Relaxed structures: NiCo2S4

In NiCo2S4, one Ni atom in 4 was replaced by Cu or Sb. All runs used one cell of 28 atoms, in which the atoms and the lattice relaxed.

Cu substituting for Ni in NiCo2S4 (I41/amd), 1 in 4, relaxed in PBEsol (Quantum ESPRESSO):
{"group": "P-4m2", "cell": {"a": 6.521, "c": 9.236}, "sites": [["Co", "4j", 0, 0.2489, 0.6262], ["Co", "4k", 0.2493, 0.5, 0.8766], ["Cu", "1c", 0.5, 0.5, 0.5], ["Ni", "1a", 0, 0, 0], ["Ni", "2g", 0, 0.5, 0.2508], ["S", "4j", 0, 0.2317, 0.385], ["S", "4j", 0, 0.2677, 0.867], ["S", "4k", 0.2252, 0.5, 0.6391], ["S", "4k", 0.268, 0.5, 0.116]]}

Sb substituting for Ni in NiCo2S4 (I41/amd), 1 in 4, relaxed in PBEsol (Quantum ESPRESSO):
{"group": "P-4m2", "cell": {"a": 6.619, "c": 9.386}, "sites": [["Co", "4j", 0, 0.2419, 0.6284], ["Co", "4k", 0.2507, 0.5, 0.8848], ["Ni", "1a", 0, 0, 0], ["Ni", "2g", 0, 0.5, 0.2537], ["S", "4j", 0, 0.2292, 0.3869], ["S", "4j", 0, 0.2672, 0.8725], ["S", "4k", 0.2017, 0.5, 0.6571], ["S", "4k", 0.268, 0.5, 0.1179], ["Sb", "1c", 0.5, 0.5, 0.5]]}
